Relaxed structures: Li2O

In Li2O, a fraction x of the Li atoms was replaced by Na. Every composition used one cell of 12 atoms with 8 of these sites, and the atoms and the lattice relaxed.

Na3Li5O4 (P-43m), unstable to distortion according to a learned potential, relaxed in LDA (SIESTA):
{"group": "P-43m", "cell": {"a": 4.95}, "sites": [["Li", "1a", 0, 0, 0], ["Li", "1b", 0.5, 0.5, 0.5], ["Li", "3d", 0, 0, 0.5], ["Na", "3c", 0, 0.5, 0.5], ["O", "4e", 0.2366, 0.2366, 0.2366]]}

NaLiO (F-43m), relaxed in PBEsol (VASP):
{"group": "F-43m", "cell": {"a": 5.156}, "sites": [["Li", "4c", 0.25, 0.25, 0.25], ["Na", "4d", 0.25, 0.25, 0.75], ["O", "4a", 0, 0, 0]]}

NaLiO (F-43m), relaxed in LDA (SIESTA):
{"group": "F-43m", "cell": {"a": 5.082}, "sites": [["Li", "4c", 0.25, 0.25, 0.25], ["Na", "4d", 0.25, 0.25, 0.75], ["O", "4a", 0, 0, 0]]}

Na2O (Fm-3m), relaxed in PBEsol (VASP):
{"group": "Fm-3m", "cell": {"a": 5.529}, "sites": [["Na", "8c", 0.25, 0.25, 0.25], ["O", "4a", 0, 0, 0]]}

Na2O (Fm-3m), relaxed in LDA (Quantum ESPRESSO):
{"group": "Fm-3m", "cell": {"a": 5.426}, "sites": [["Na", "8c", 0.25, 0.25, 0.25], ["O", "4a", 0, 0, 0]]}
